Relaxed structures: AuAg5Zn6

One point defect at a time was put into AuAg5Zn6: Zn vacancy (12-fold site); Ag vacancy (site 1 of 3); Au-on-Ag antisite (site 3 of 3). The perfect cell has 24 atoms. Its lattice was held, and the atoms relaxed.

AuAg5Zn6 (P-1), relaxed in PBEsol:
{"group": "P-1", "cell": {"a": 4.568, "b": 5.906, "c": 7.693, "alpha": 112.57, "beta": 106.58, "gamma": 90.0}, "sites": [["Ag", "1a", 0, 0, 0], ["Ag", "2i", 0.2759, 0.3318, 0.6632], ["Ag", "2i", 0.2831, 0.836, 0.6714], ["Au", "1c", 0, 0.5, 0], ["Zn", "2i", 0.2244, 0.9157, 0.3348], ["Zn", "2i", 0.2246, 0.4189, 0.3348], ["Zn", "2i", 0.4999, 0.7464, 0.9999]]}
